Relaxed structures: La4AuAg2Ga

Films of La4AuAg2Ga were cut with (10-10) or (11-20) faces. Each has the bulk's composition, and bare surfaces. Indices refer to the conventional cell of the ordered crystal (R-3m). On the cubic axes of the simpler crystal in which Ga and Au aren't told apart, (10-10) is of the type {211} and (11-20) is of the type {110}. The in-plane lattice was held at the bulk's, and all atoms relaxed.

La4AuAg2Ga (R-3m), relaxed in r2SCAN+SOC:
{"group": "R-3m", "cell": {"a": 5.354, "c": 26.313}, "sites": [["Ag", "6c", 0, 0, 0.2447], ["Au", "3a", 0, 0, 0], ["Ga", "3b", 0, 0, 0.5], ["La", "6c", 0, 0, 0.1226], ["La", "6c", 0, 0, 0.3738]]}

The (11-20) surface of La4AuAg2Ga (R-3m), 7.9 Å film, relaxed in r2SCAN:
24
Lattice="9.3114 -0.0019 0 -3.0799 8.752 0 0 0 18.2708" pbc="T T F"
Ga 4.656 -0.001 6.411
La 7.686 1.089 6.506
La 4.676 3.271 6.473
La 1.555 5.479 6.473
La -1.455 7.662 6.506
Ag 1.641 2.165 6.619
Ag 4.591 6.585 6.619
Au -1.54 4.376 6.816
Au 0 0 9.135
La 3.155 1.008 9.135
Ag 6.142 2.371 9.135
La 0.029 3.163 9.135
Ga 3.116 4.375 9.135
La 6.203 5.587 9.135
Ag 0.09 6.379 9.135
La 3.077 7.742 9.135
Au -1.54 4.376 11.454
Ag 1.641 2.165 11.652
Ag 4.591 6.585 11.652
La 7.686 1.089 11.765
La 4.676 3.271 11.798
La 1.555 5.479 11.798
La -1.455 7.662 11.765
Ga 4.656 -0.001 11.86

The (11-20) surface of La4AuAg2Ga (R-3m), 7.9 Å film, relaxed in PBEsol:
24
Lattice="9.1673 0 0 -3.0305 8.6117 0 0 0 18.2708" pbc="T T F"
Ga 4.584 0 6.408
La 4.627 3.244 6.486
La 1.51 5.368 6.486
La 7.585 1.093 6.551
La -1.448 7.518 6.551
Ag 1.67 2.111 6.673
Ag 4.467 6.5 6.673
Au -1.515 4.306 6.855
Au 0 0 9.135
La 3.169 0.98 9.135
Ag 6.061 2.371 9.135
La 0.058 3.09 9.135
Ga 3.068 4.306 9.135
La 6.079 5.522 9.135
Ag 0.076 6.24 9.135
La 2.968 7.632 9.135
Au -1.515 4.306 11.416
Ag 1.67 2.111 11.598
Ag 4.467 6.5 11.598
La 7.585 1.093 11.72
La -1.448 7.518 11.72
La 4.627 3.244 11.785
La 1.51 5.368 11.785
Ga 4.584 0 11.863

The (11-20) surface of La4AuAg2Ga (R-3m), 7.9 Å film, relaxed in r2SCAN+SOC:
24
Lattice="9.2993 -0.0042 0 -3.0781 8.7469 0 0 0 18.2708" pbc="T T F"
Ga 4.65 -0.002 6.411
La 7.689 1.096 6.511
La 4.682 3.276 6.467
La 1.539 5.467 6.467
La -1.468 7.647 6.511
Ag 1.655 2.16 6.613
Ag 4.566 6.583 6.613
Au -1.539 4.373 6.832
Au 0 0 9.135
La 3.142 1.002 9.135
Ag 6.115 2.372 9.135
La 0.028 3.157 9.135
Ga 3.111 4.371 9.135
La 6.193 5.585 9.135
Ag 0.107 6.37 9.135
La 3.079 7.741 9.135
Au -1.539 4.373 11.439
Ag 1.655 2.16 11.658
Ag 4.566 6.583 11.658
La 7.689 1.096 11.76
La 4.682 3.276 11.804
La 1.539 5.467 11.804
La -1.468 7.647 11.76
Ga 4.65 -0.002 11.859
